Relaxed structures from a DFT study of As on C's site in C (Fd-3m)

They can include metastable forms and reference structures, such as a clean host or a free molecule. Learned potentials proposed many of the starting structures, and made any amorphous part.

A periodic cell (AsC127, charge +1), relaxed in r2SCAN:
128
Lattice="7.1195 -7.1195 0 7.1195 0 7.1195 0 -7.1195 7.1195" pbc="T T T"
C 4.875 -3.984 1.334
C 3.136 -2.245 1.335
C 6.548 -5.659 1.459
C 1.462 -0.573 1.463
C 3.995 -4.892 2.226
C 2.226 -3.123 2.226
C 7.573 -8.493 2.264
C 5.744 -6.666 2.263
C 6.675 -7.564 3.127
C 4.875 -5.784 3.134
C 8.454 -5.785 3.127
C 3.115 -4.005 3.113
C 6.675 -3.984 3.134
C 1.337 -2.245 3.135
C 4.896 -2.224 3.113
C 3.136 -0.446 3.135
C 7.564 -10.234 4.004
C 5.781 -8.456 4.008
C 9.346 -8.456 4.013
C 4.003 -6.673 4.003
C 7.563 -6.675 4.012
C 2.226 -4.892 3.995
C 5.782 -4.892 4.012
C 4.004 -3.114 4.004
C 6.676 -9.343 4.895
C 4.896 -7.563 4.895
C 8.455 -7.565 4.899
C 3.136 -5.783 4.873
C 6.675 -5.784 4.898
C 10.233 -5.785 4.895
C 1.337 -3.983 4.873
C 4.896 -4.005 4.894
C 8.454 -4.005 4.895
C 3.115 -2.224 4.894
C 6.675 -2.245 4.874
C 4.875 -0.445 4.873
C 7.572 -11.974 5.744
C 2.263 -6.663 5.744
C 5.781 -10.23 5.782
C 9.345 -10.225 5.781
C 4.006 -8.455 5.782
C 7.562 -8.452 5.785
C 11.115 -8.456 5.782
C 5.785 -6.675 5.785
C 9.341 -6.673 5.785
C 4.013 -4.892 5.781
C 7.564 -4.896 5.785
C 5.782 -3.123 5.782
C 1.462 -5.656 6.545
C 6.548 -0.569 6.548
C 6.675 -11.111 6.674
C 4.896 -9.342 6.674
C 8.455 -9.339 6.673
C 3.127 -7.563 6.674
C 6.676 -7.563 6.674
C 10.23 -7.564 6.673
C 4.9 -5.784 6.673
C 8.454 -5.785 6.674
C 12.001 -5.784 6.674
C 3.136 -3.984 6.673
C 6.675 -4.009 6.673
C 10.233 -4.005 6.674
C 4.875 -2.245 6.674
C 8.454 -2.237 6.675
As 7.567 -13.793 7.564
C 5.743 -11.974 7.572
C 9.383 -11.974 7.553
C 4.003 -10.234 7.564
C 7.563 -10.225 7.563
C 11.123 -10.233 7.562
C 2.263 -8.494 7.575
C 5.785 -8.453 7.563
C 9.341 -8.452 7.564
C 12.864 -8.492 7.555
C 4.012 -6.674 7.564
C 7.563 -6.674 7.563
C 11.114 -6.674 7.564
C 5.785 -4.896 7.564
C 9.341 -4.896 7.563
C 7.563 -3.123 7.564
C 8.454 -11.112 8.453
C 6.674 -9.339 8.454
C 10.233 -9.343 8.453
C 4.9 -7.565 8.454
C 8.454 -7.563 8.453
C 12.002 -7.564 8.453
C 3.127 -5.785 8.453
C 6.676 -5.785 8.453
C 10.23 -5.784 8.454
C 4.896 -4.006 8.453
C 8.456 -4.009 8.454
C 6.675 -2.237 8.454
C 11.126 -12.012 9.345
C 5.781 -10.226 9.345
C 9.344 -10.23 9.345
C 12.901 -10.238 9.345
C 4.012 -8.456 9.346
C 7.564 -8.452 9.342
C 11.119 -8.456 9.345
C 5.785 -6.673 9.342
C 9.341 -6.675 9.342
C 7.562 -4.896 9.342
C 9.383 -13.804 9.384
C 7.553 -11.975 9.383
C 10.234 -11.124 10.233
C 8.454 -9.343 10.232
C 12.014 -9.344 10.234
C 6.674 -7.564 10.228
C 10.233 -7.563 10.232
C 4.896 -5.785 10.232
C 8.455 -5.783 10.228
C 6.676 -4.005 10.232
C 11.123 -13.794 11.124
C 9.344 -12.012 11.127
C 12.901 -12.012 11.119
C 7.562 -10.234 11.123
C 11.122 -10.234 11.123
C 5.782 -8.456 11.115
C 9.344 -8.455 11.119
C 7.563 -6.674 11.114
C 12.014 -11.123 12.013
C 10.234 -9.344 12.013
C 8.454 -7.563 12.001
C 6.675 -5.784 12
C 12.864 -13.802 12.864
C 11.119 -12.012 12.902
C 9.344 -10.237 12.902
C 7.553 -8.493 12.864

A periodic cell (AsC127, charge -1), relaxed in r2SCAN:
128
Lattice="7.1195 -7.1195 0 7.1195 0 7.1195 0 -7.1195 7.1195" pbc="T T T"
C 4.869 -3.979 1.329
C 3.141 -2.25 1.329
C 6.536 -5.646 1.448
C 1.475 -0.585 1.446
C 3.994 -4.891 2.225
C 2.229 -3.125 2.228
C 7.579 -8.493 2.255
C 5.743 -6.655 2.258
C 6.679 -7.557 3.107
C 4.869 -5.781 3.129
C 8.446 -5.788 3.108
C 3.114 -4.004 3.113
C 6.671 -3.979 3.13
C 1.341 -2.251 3.13
C 4.896 -2.227 3.111
C 3.139 -0.448 3.129
C 7.568 -10.234 4.004
C 5.783 -8.454 4
C 9.347 -8.458 4.008
C 4.003 -6.668 4.005
C 7.562 -6.673 4
C 2.227 -4.889 3.999
C 5.779 -4.889 4.008
C 4.003 -3.114 4.004
C 6.676 -9.341 4.892
C 4.896 -7.562 4.892
C 8.454 -7.563 4.892
C 3.139 -5.781 4.879
C 6.674 -5.785 4.891
C 10.232 -5.786 4.892
C 1.342 -3.977 4.877
C 4.897 -4.002 4.897
C 8.452 -4.007 4.892
C 3.114 -2.225 4.895
C 6.671 -2.249 4.878
C 4.869 -0.449 4.878
C 7.579 -11.975 5.752
C 5.785 -10.227 5.779
C 9.349 -10.223 5.779
C 4.01 -8.453 5.779
C 11.113 -8.457 5.782
C 7.565 -8.45 5.78
C 2.267 -6.654 5.752
C 5.787 -6.673 5.78
C 9.34 -6.675 5.78
C 4.015 -4.887 5.782
C 7.562 -4.897 5.781
C 5.777 -3.127 5.781
C 1.478 -5.642 6.56
C 6.536 -0.584 6.561
C 6.677 -11.109 6.674
C 4.899 -9.341 6.673
C 8.456 -9.337 6.673
C 3.132 -7.561 6.675
C 6.677 -7.562 6.672
C 10.229 -7.565 6.673
C 4.903 -5.783 6.674
C 8.454 -5.785 6.673
C 12 -5.787 6.676
C 3.141 -3.978 6.678
C 6.674 -4.011 6.674
C 10.231 -4.008 6.673
C 4.87 -2.249 6.679
C 8.452 -2.242 6.676
As 7.561 -13.791 7.562
C 5.742 -11.974 7.569
C 9.387 -11.971 7.555
C 4.006 -10.233 7.564
C 7.565 -10.22 7.563
C 11.125 -10.234 7.563
C 2.267 -8.497 7.571
C 5.786 -8.453 7.562
C 9.341 -8.451 7.564
C 12.862 -8.495 7.558
C 4.015 -6.674 7.564
C 7.563 -6.674 7.563
C 11.111 -6.674 7.564
C 5.786 -4.895 7.565
C 9.341 -4.897 7.562
C 7.565 -3.127 7.565
C 8.452 -11.106 8.451
C 6.674 -9.337 8.453
C 10.231 -9.34 8.454
C 4.903 -7.566 8.454
C 8.454 -7.562 8.454
C 11.999 -7.562 8.451
C 3.131 -5.787 8.451
C 6.677 -5.787 8.455
C 10.229 -5.784 8.454
C 4.899 -4.007 8.454
C 8.456 -4.011 8.454
C 6.677 -2.24 8.454
C 11.13 -12.014 9.349
C 5.777 -10.221 9.346
C 9.341 -10.227 9.346
C 12.904 -10.241 9.349
C 4.014 -8.461 9.345
C 7.563 -8.451 9.347
C 11.116 -8.452 9.347
C 5.787 -6.675 9.346
C 9.34 -6.673 9.348
C 7.565 -4.898 9.347
C 9.385 -13.812 9.375
C 7.545 -11.973 9.376
C 10.234 -11.125 10.232
C 8.452 -9.341 10.235
C 12.015 -9.343 10.233
C 6.674 -7.563 10.236
C 10.232 -7.562 10.235
C 4.896 -5.786 10.235
C 8.454 -5.785 10.236
C 6.676 -4.007 10.235
C 11.122 -13.799 11.122
C 9.341 -12.013 11.12
C 12.902 -12.014 11.127
C 7.556 -10.234 11.123
C 11.122 -10.234 11.123
C 5.779 -8.459 11.119
C 9.341 -8.454 11.127
C 7.562 -6.675 11.127
C 12.015 -11.125 12.014
C 10.234 -9.342 12.015
C 8.446 -7.56 12.019
C 6.68 -5.79 12.021
C 12.863 -13.813 12.869
C 11.116 -12.016 12.899
C 9.341 -10.24 12.9
C 7.544 -8.495 12.871

A periodic cell (AsC127, charge -1, atomic moments summing to 0.9 μB), relaxed in r2SCAN:
128
Lattice="7.1195 -7.1195 0 7.1195 0 7.1195 0 -7.1195 7.1195" pbc="T T T"
C 4.872 -3.973 1.34
C 3.129 -2.241 1.333
C 1.445 -0.557 1.442
C 6.55 -5.613 1.494
C 3.995 -4.884 2.234
C 2.222 -3.119 2.231
C 7.569 -8.481 2.255
C 5.747 -6.639 2.27
C 6.675 -7.551 3.118
C 4.871 -5.771 3.143
C 8.448 -5.778 3.125
C 3.11 -4.001 3.117
C 6.675 -3.972 3.144
C 1.331 -2.243 3.135
C 4.894 -2.22 3.115
C 3.127 -0.441 3.131
C 7.563 -10.232 4.008
C 9.34 -8.454 4.011
C 5.78 -8.447 4.007
C 3.999 -6.663 4.011
C 7.56 -6.667 4.011
C 2.221 -4.887 4.002
C 5.775 -4.882 4.017
C 4.001 -3.112 4.007
C 6.672 -9.338 4.897
C 4.891 -7.558 4.897
C 8.452 -7.56 4.899
C 3.125 -5.781 4.884
C 6.673 -5.777 4.899
C 10.236 -5.782 4.899
C 1.332 -3.982 4.881
C 4.895 -4.003 4.9
C 8.453 -4.004 4.897
C 6.675 -2.251 4.87
C 3.11 -2.221 4.897
C 4.87 -0.45 4.87
C 7.566 -11.981 5.759
C 5.782 -10.225 5.787
C 9.342 -10.223 5.783
C 11.114 -8.457 5.781
C 4.002 -8.45 5.785
C 7.561 -8.448 5.787
C 2.248 -6.656 5.759
C 5.782 -6.668 5.786
C 9.344 -6.672 5.787
C 4.005 -4.888 5.785
C 7.561 -4.893 5.786
C 5.776 -3.124 5.779
C 6.549 -0.609 6.519
C 1.442 -5.665 6.574
C 6.674 -11.109 6.684
C 4.893 -9.339 6.678
C 8.454 -9.335 6.677
C 3.116 -7.559 6.679
C 6.673 -7.558 6.677
C 10.236 -7.562 6.676
C 4.895 -5.781 6.677
C 8.455 -5.782 6.677
C 12.02 -5.788 6.684
C 3.127 -3.984 6.68
C 6.672 -4.008 6.675
C 10.236 -4.005 6.678
C 4.872 -2.25 6.673
C 8.451 -2.237 6.673
C 12.866 -8.496 7.54
As 7.491 -13.792 7.567
C 5.746 -11.965 7.592
C 9.368 -11.977 7.557
C 4.001 -10.228 7.571
C 7.56 -10.22 7.569
C 11.119 -10.234 7.561
C 2.25 -8.485 7.579
C 5.782 -8.45 7.567
C 9.344 -8.448 7.567
C 4.003 -6.672 7.567
C 7.562 -6.67 7.567
C 11.124 -6.671 7.567
C 5.782 -4.893 7.566
C 9.345 -4.894 7.567
C 7.561 -3.121 7.564
C 12.022 -7.553 8.449
C 6.675 -2.231 8.449
C 8.45 -11.103 8.46
C 6.672 -9.334 8.46
C 10.237 -9.337 8.455
C 4.896 -7.562 8.457
C 8.455 -7.559 8.457
C 3.117 -5.784 8.454
C 6.674 -5.783 8.456
C 10.237 -5.78 8.457
C 4.893 -4.003 8.455
C 8.453 -4.007 8.456
C 11.122 -12.011 9.348
C 9.342 -10.223 9.348
C 12.901 -10.234 9.345
C 4.005 -8.454 9.348
C 7.561 -8.448 9.347
C 11.126 -8.445 9.344
C 5.782 -6.673 9.347
C 9.344 -6.671 9.347
C 7.562 -4.894 9.347
C 9.369 -13.805 9.376
C 7.544 -11.958 9.395
C 5.775 -10.218 9.355
C 10.232 -11.119 10.236
C 8.453 -9.338 10.237
C 12.016 -9.338 10.235
C 6.673 -7.565 10.233
C 10.237 -7.559 10.235
C 4.892 -5.783 10.236
C 8.452 -5.783 10.235
C 6.672 -4.002 10.235
C 11.119 -13.796 11.122
C 9.342 -12.01 11.13
C 12.9 -12.013 11.126
C 7.556 -10.231 11.126
C 11.123 -10.23 11.127
C 5.775 -8.459 11.116
C 9.341 -8.45 11.123
C 7.56 -6.676 11.122
C 12.016 -11.123 12.018
C 10.232 -9.341 12.017
C 8.448 -7.564 12.009
C 6.674 -5.791 12.014
C 12.865 -13.822 12.863
C 11.126 -12.015 12.908
C 9.342 -10.238 12.904
C 7.543 -8.503 12.858

A periodic cell (AsC127, atomic moments summing to 0.5 μB), relaxed in r2SCAN:
128
Lattice="7.1195 -7.1195 0 7.1195 0 7.1195 0 -7.1195 7.1195" pbc="T T T"
C 4.872 -3.981 1.331
C 3.139 -2.248 1.332
C 6.541 -5.65 1.452
C 1.471 -0.581 1.453
C 3.994 -4.891 2.225
C 2.228 -3.125 2.227
C 7.577 -8.493 2.259
C 5.744 -6.659 2.26
C 6.678 -7.56 3.115
C 4.872 -5.782 3.132
C 8.45 -5.787 3.116
C 3.115 -4.005 3.113
C 6.672 -3.981 3.132
C 1.339 -2.248 3.132
C 4.897 -2.226 3.112
C 3.138 -0.447 3.131
C 7.567 -10.234 4.004
C 5.783 -8.454 4.003
C 9.346 -8.458 4.01
C 4.003 -6.67 4.004
C 7.562 -6.673 4.005
C 2.227 -4.891 3.998
C 5.78 -4.891 4.01
C 4.003 -3.114 4.004
C 6.676 -9.342 4.893
C 4.896 -7.563 4.893
C 8.455 -7.564 4.894
C 3.137 -5.782 4.876
C 6.674 -5.784 4.894
C 10.232 -5.786 4.893
C 1.339 -3.98 4.876
C 4.896 -4.003 4.895
C 8.453 -4.006 4.893
C 3.115 -2.224 4.895
C 6.673 -2.247 4.876
C 4.872 -0.446 4.876
C 7.577 -11.975 5.749
C 2.264 -6.658 5.749
C 5.783 -10.228 5.78
C 9.347 -10.224 5.78
C 4.008 -8.454 5.781
C 7.564 -8.451 5.782
C 11.114 -8.457 5.782
C 5.786 -6.674 5.783
C 9.341 -6.674 5.782
C 4.013 -4.889 5.782
C 7.563 -4.896 5.783
C 5.779 -3.125 5.782
C 1.47 -5.648 6.555
C 6.542 -0.578 6.556
C 6.676 -11.11 6.673
C 4.898 -9.342 6.673
C 8.455 -9.338 6.673
C 3.13 -7.562 6.675
C 6.677 -7.563 6.673
C 10.229 -7.564 6.673
C 4.901 -5.783 6.673
C 8.454 -5.785 6.673
C 12 -5.785 6.675
C 3.139 -3.98 6.676
C 6.674 -4.01 6.674
C 10.232 -4.007 6.673
C 4.872 -2.248 6.677
C 8.453 -2.239 6.675
As 7.563 -13.793 7.564
C 5.742 -11.973 7.57
C 9.385 -11.972 7.554
C 4.004 -10.234 7.564
C 7.564 -10.223 7.563
C 11.124 -10.233 7.563
C 2.266 -8.496 7.573
C 5.785 -8.453 7.562
C 9.341 -8.452 7.564
C 12.862 -8.494 7.557
C 4.014 -6.674 7.563
C 7.563 -6.674 7.564
C 11.113 -6.674 7.563
C 5.785 -4.896 7.565
C 9.341 -4.896 7.563
C 7.564 -3.125 7.564
C 8.453 -11.109 8.452
C 6.674 -9.338 8.453
C 10.232 -9.341 8.454
C 4.901 -7.565 8.454
C 8.454 -7.563 8.454
C 12 -7.562 8.452
C 3.13 -5.786 8.452
C 6.677 -5.786 8.454
C 10.229 -5.783 8.454
C 4.898 -4.006 8.454
C 8.456 -4.01 8.454
C 6.676 -2.238 8.453
C 11.128 -12.013 9.346
C 5.779 -10.223 9.345
C 9.342 -10.229 9.345
C 12.903 -10.239 9.347
C 4.014 -8.459 9.346
C 7.563 -8.452 9.344
C 11.117 -8.453 9.346
C 5.786 -6.674 9.344
C 9.341 -6.674 9.345
C 7.564 -4.897 9.345
C 9.384 -13.809 9.378
C 7.548 -11.973 9.379
C 10.234 -11.124 10.232
C 8.453 -9.341 10.234
C 12.014 -9.343 10.233
C 6.674 -7.564 10.233
C 10.232 -7.563 10.234
C 4.896 -5.786 10.234
C 8.454 -5.784 10.233
C 6.676 -4.006 10.234
C 11.123 -13.797 11.123
C 9.342 -12.014 11.123
C 12.902 -12.014 11.124
C 7.559 -10.234 11.123
C 11.122 -10.234 11.123
C 5.78 -8.457 11.117
C 9.342 -8.454 11.124
C 7.562 -6.674 11.122
C 12.014 -11.124 12.013
C 10.234 -9.343 12.014
C 8.45 -7.561 12.011
C 6.677 -5.787 12.012
C 12.863 -13.808 12.868
C 11.117 -12.014 12.9
C 9.342 -10.239 12.901
C 7.548 -8.494 12.868

A periodic cell (AsC279, charge +1), relaxed in r2SCAN:
280
Lattice="0 -7.1195 10.6792 -7.1195 -10.6792 0 10.6792 0 -7.1195" pbc="T T T"
As 4.005 -10.235 -6.674
C 9.3 -1.38 -6.685
C 4.894 -7.549 -5.784
C 6.676 -5.78 -5.785
C 8.452 -4.008 -5.784
C 8.44 -0.446 -5.785
C 2.984 -9.214 -5.655
C 2.18 -10.224 -4.851
C 3.993 -8.409 -4.851
C 5.786 -6.668 -4.892
C 7.564 -4.894 -4.893
C 5.782 -3.115 -4.894
C 9.342 -3.121 -4.892
C 7.558 -1.338 -4.893
C 3.114 -11.124 -3.99
C 1.306 -9.341 -3.975
C 4.894 -9.342 -3.991
C 6.674 -7.563 -4.005
C 3.111 -7.534 -3.976
C 4.894 -5.778 -4.001
C 6.674 -4.003 -4.004
C 4.894 -2.225 -4.004
C 8.454 -2.225 -4.004
C 6.671 -0.445 -4.002
C 2.222 -12.016 -3.109
C 0.43 -10.233 -3.099
C 4.004 -10.232 -3.105
C 5.785 -8.451 -3.11
C 2.218 -8.447 -3.1
C 0.444 -6.672 -3.113
C 4.002 -6.658 -3.1
C 7.564 -6.674 -3.115
C 2.225 -4.892 -3.112
C 5.785 -4.892 -3.114
C 4.005 -3.114 -3.114
C 7.565 -3.115 -3.115
C 5.785 -1.337 -3.114
C 3.115 -12.907 -2.221
C -2.22 -11.124 -2.227
C 1.332 -11.124 -2.219
C 4.896 -11.124 -2.221
C -0.452 -9.342 -2.216
C 3.111 -9.341 -2.218
C 1.331 -7.56 -2.217
C 4.891 -7.56 -2.222
C -0.444 -5.783 -2.224
C 3.114 -5.776 -2.216
C 6.673 -5.784 -2.226
C 1.335 -4.007 -2.226
C 4.895 -4.003 -2.223
C 8.454 -4.005 -2.226
C 3.116 -2.225 -2.224
C 6.676 -2.225 -2.225
C 2.223 -13.794 -1.335
C 0.445 -12.015 -1.333
C 4.004 -12.011 -1.336
C -1.335 -10.234 -1.331
C 2.223 -10.233 -1.331
C 5.784 -10.233 -1.333
C 0.443 -8.452 -1.33
C 4.003 -8.453 -1.332
C 7.562 -8.454 -1.338
C -3.101 -8.448 -1.34
C -1.331 -6.671 -1.334
C 2.224 -6.672 -1.33
C 5.781 -6.674 -1.338
C 0.447 -4.897 -1.334
C 4.006 -4.892 -1.331
C 7.564 -4.894 -1.338
C 2.228 -3.12 -1.335
C 5.788 -3.115 -1.335
C 4.011 -1.337 -1.336
C 4.895 -12.897 -0.452
C 6.666 -7.565 -0.453
C 8.451 -5.785 -0.452
C 3.115 -14.682 -0.449
C 1.335 -12.905 -0.444
C -3.989 -11.124 -0.445
C -0.443 -11.124 -0.443
C 3.113 -11.123 -0.444
C -2.22 -9.341 -0.444
C 1.334 -9.343 -0.442
C 4.892 -9.344 -0.445
C -0.444 -7.562 -0.442
C 3.113 -7.563 -0.442
C -3.976 -7.535 -0.448
C -2.217 -5.777 -0.446
C 1.335 -5.785 -0.442
C 4.894 -5.785 -0.444
C -0.444 -4.009 -0.446
C 3.119 -4.008 -0.441
C 6.676 -4.006 -0.446
C 1.337 -2.239 -0.444
C 4.901 -2.228 -0.444
C 0.446 -13.795 0.445
C 4.006 -13.779 0.43
C -1.33 -12.015 0.446
C 2.223 -12.012 0.445
C 5.784 -12.01 0.442
C -3.105 -10.234 0.447
C 0.445 -10.233 0.446
C 4.002 -10.234 0.444
C -1.332 -8.452 0.447
C 2.224 -8.454 0.447
C 5.78 -8.455 0.442
C -4.851 -8.41 0.435
C -3.1 -6.659 0.444
C 0.446 -6.674 0.448
C 4.004 -6.675 0.446
C 7.55 -6.677 0.429
C -1.331 -4.894 0.446
C 2.227 -4.898 0.447
C 5.788 -4.899 0.444
C 9.342 -4.894 0.438
C 0.447 -3.124 0.446
C 4.021 -3.129 0.448
C 2.27 -1.378 0.457
C 1.335 -14.685 1.334
C -3.974 -12.933 1.339
C -0.443 -12.905 1.336
C 3.114 -12.899 1.331
C -2.217 -11.126 1.338
C 1.334 -11.122 1.335
C 4.892 -11.123 1.333
C -3.99 -9.343 1.336
C -0.443 -9.343 1.336
C 3.114 -9.344 1.335
C 6.667 -9.348 1.33
C -2.22 -7.56 1.336
C 1.335 -7.564 1.336
C 4.892 -7.566 1.334
C 8.425 -7.569 1.305
C -0.444 -5.785 1.337
C 3.116 -5.787 1.337
C 6.672 -5.788 1.331
C 10.234 -5.785 1.319
C 1.338 -4.011 1.339
C 4.903 -4.014 1.335
C -0.445 -2.239 1.336
C -5.654 -11.254 1.466
C 4.015 -15.531 2.181
C -1.332 -13.797 2.225
C 2.222 -13.788 2.221
C -3.1 -12.02 2.231
C 0.445 -12.012 2.224
C 4.002 -12.011 2.223
C -1.331 -10.233 2.226
C 2.224 -10.233 2.224
C 5.779 -10.237 2.223
C -3.109 -8.451 2.228
C 0.447 -8.454 2.226
C 4.003 -8.455 2.224
C 7.55 -8.462 2.218
C -1.333 -6.674 2.227
C 2.225 -6.676 2.226
C 5.782 -6.677 2.223
C 9.301 -6.686 2.18
C 0.446 -4.899 2.227
C 4.008 -4.9 2.226
C 7.56 -4.894 2.222
C 2.232 -3.129 2.232
C -6.664 -12.058 2.269
C -4.851 -10.244 2.269
C 1.321 -16.465 3.113
C -0.448 -14.683 3.114
C 3.114 -14.669 3.113
C -5.781 -12.934 3.144
C -2.218 -12.907 3.118
C 1.332 -12.899 3.114
C 4.894 -12.899 3.112
C -3.976 -11.127 3.144
C -0.443 -11.123 3.115
C 3.113 -11.122 3.113
C 6.666 -11.131 3.113
C 8.425 -9.374 3.111
C -2.22 -9.344 3.118
C 1.335 -9.344 3.115
C 4.892 -9.345 3.113
C -0.443 -7.564 3.116
C 3.115 -7.565 3.115
C 6.668 -7.568 3.112
C -2.225 -5.785 3.115
C 1.337 -5.787 3.116
C 4.895 -5.787 3.114
C -0.444 -4.01 3.118
C 3.119 -4.012 3.119
C -1.337 -15.575 4.003
C 2.181 -15.53 4.014
C -3.112 -13.796 4.006
C 0.431 -13.78 4.005
C 4.003 -13.784 4.004
C -4.888 -12.02 4.018
C -1.334 -12.011 4.007
C 2.223 -12.01 4.003
C 5.78 -12.014 4.005
C -3.101 -10.234 4.019
C 0.446 -10.234 4.004
C 4.003 -10.234 4.003
C 7.549 -10.249 4.003
C -1.333 -8.453 4.005
C 2.226 -8.455 4.003
C 5.781 -8.457 4.004
C 0.447 -6.676 4.005
C 4.005 -6.677 4.004
C 7.555 -6.676 4.003
C -1.336 -4.897 4.005
C 2.227 -4.9 4.007
C 0.447 -3.13 4.02
C -0.449 -16.462 4.894
C -2.224 -14.684 4.894
C 1.306 -14.655 4.897
C -4 -12.907 4.9
C -0.451 -12.898 4.894
C 3.112 -12.896 4.897
C -2.219 -11.123 4.901
C 1.335 -11.123 4.894
C 4.893 -11.122 4.895
C -4.004 -9.344 4.897
C -0.444 -9.344 4.893
C 3.115 -9.345 4.893
C 6.669 -9.348 4.894
C -2.226 -7.565 4.893
C 1.337 -7.566 4.892
C 4.894 -7.566 4.893
C -0.445 -5.786 4.893
C 3.117 -5.787 4.894
C 1.337 -4.013 4.901
C -3.111 -15.575 5.781
C 0.432 -15.568 5.79
C -4.892 -13.795 5.784
C -1.338 -13.792 5.785
C 2.218 -13.78 5.79
C -3.113 -12.014 5.787
C 0.443 -12.014 5.782
C 4.004 -12.01 5.786
C -1.332 -10.236 5.784
C 2.226 -10.234 5.782
C 0.447 -8.456 5.781
C 4.005 -8.457 5.783
C -1.336 -6.675 5.78
C 2.227 -6.677 5.781
C 5.786 -6.676 5.781
C 0.445 -4.899 5.785
C -2.217 -16.463 6.667
C -4 -14.682 6.669
C -0.45 -14.68 6.677
C -2.225 -12.904 6.675
C 1.332 -12.897 6.678
C -4.005 -11.123 6.673
C -0.444 -11.13 6.669
C 3.114 -11.122 6.676
C -2.228 -9.347 6.668
C 1.335 -9.347 6.669
C -0.447 -7.567 6.667
C 3.119 -7.565 6.67
C 1.338 -5.785 6.67
C -3.099 -17.353 7.55
C -4.888 -15.569 7.551
C -1.334 -15.572 7.565
C -3.113 -13.793 7.563
C -1.335 -12.017 7.562
C -3.117 -10.235 7.562
C 0.445 -10.248 7.551
C -1.341 -8.461 7.55
C 2.228 -8.457 7.558
C 0.445 -6.677 7.554
C -3.975 -16.461 8.426
C -5.782 -14.655 8.425
C -4.003 -12.898 8.45
C -2.228 -11.129 8.45
C -0.448 -9.373 8.425
C 1.336 -7.566 8.44
C -2.219 -14.679 8.453
C -4.85 -17.344 9.301
C -4.89 -13.781 9.338
C -3.115 -12.014 9.342
C -1.34 -10.248 9.338
C 0.435 -8.499 9.3
C -5.654 -16.334 10.104
C -0.575 -7.695 10.104
